Relaxed structures: Rb6GaAlO6

Biaxial strain was applied to Rb6GaAlO6 in the (001) plane. Positive strain is tensile. Indices refer to the conventional cell of the ordered crystal (Cm). The atoms and the rest of the lattice relaxed, so that the only stress is the imposed one.

Rb6GaAlO6 (Cm), -1.2% biaxial strain in the (001) plane, relaxed in PBE (VASP):
{"group": "Cm", "cell": {"a": 7.307, "b": 11.544, "c": 7.02, "beta": 103.7}, "sites": [["Al", "2a", 0.1582, 0, 0.1509], ["Ga", "2a", 0.3426, 0.5, 0.8512], ["O", "2a", 0.1156, 0, 0.8802], ["O", "2a", 0.4024, 0.5, 0.1398], ["O", "4b", 0.2223, 0.3675, 0.7315], ["O", "4b", 0.2738, 0.1268, 0.2646], ["Rb", "2a", 0.1278, 0.5, 0.3461], ["Rb", "2a", 0.3688, 0, 0.6513], ["Rb", "4b", 0.4977, 0.3, 0.495], ["Rb", "4b", 0.4985, 0.2344, 0.9992]]}

Rb6GaAlO6 (Cm), -2.4% biaxial strain in the (001) plane, relaxed in PBE (VASP):
{"group": "Cm", "cell": {"a": 7.218, "b": 11.403, "c": 7.119, "beta": 103.57}, "sites": [["Al", "2a", 0.1566, 0, 0.1524], ["Ga", "2a", 0.3448, 0.5, 0.8498], ["O", "2a", 0.122, 0, 0.8864], ["O", "2a", 0.3965, 0.5, 0.1338], ["O", "4b", 0.2244, 0.3664, 0.7295], ["O", "4b", 0.2718, 0.128, 0.2666], ["Rb", "2a", 0.1283, 0.5, 0.3476], ["Rb", "2a", 0.3682, 0, 0.6502], ["Rb", "4b", 0.4976, 0.2991, 0.4945], ["Rb", "4b", 0.498, 0.2314, 0.9992]]}

Rb6GaAlO6 (Cm), -3.6% biaxial strain in the (001) plane, relaxed in PBE (VASP):
{"group": "Cm", "cell": {"a": 7.129, "b": 11.263, "c": 7.224, "beta": 103.44}, "sites": [["Al", "2a", 0.3455, 0.5, 0.8463], ["Ga", "2a", 0.1526, 0, 0.1518], ["O", "2a", 0.1097, 0, 0.8727], ["O", "2a", 0.3712, 0.5, 0.1071], ["O", "4b", 0.2306, 0.3709, 0.7314], ["O", "4b", 0.2731, 0.1348, 0.2723], ["Rb", "2a", 0.1321, 0.5, 0.3503], ["Rb", "2a", 0.3714, 0, 0.6514], ["Rb", "4b", 0.0025, 0.2018, 0.5058], ["Rb", "4b", 0.0026, 0.2719, 0.0006]]}

Rb6GaAlO6 (Cm), -3.6% biaxial strain in the (001) plane, other dimensions held, relaxed in PBE (VASP):
{"group": "Cm", "cell": {"a": 7.129, "b": 11.263, "c": 6.913, "beta": 103.37}, "sites": [["Al", "2a", 0.1595, 0, 0.1512], ["Ga", "2a", 0.3413, 0.5, 0.8504], ["O", "2a", 0.1191, 0, 0.8786], ["O", "2a", 0.3994, 0.5, 0.1409], ["O", "4b", 0.2201, 0.3649, 0.7299], ["O", "4b", 0.2761, 0.1292, 0.2658], ["Rb", "2a", 0.1292, 0.5, 0.3481], ["Rb", "2a", 0.3682, 0, 0.6492], ["Rb", "4b", 0.4976, 0.2299, 0.9996], ["Rb", "4b", 0.4979, 0.303, 0.4954]]}
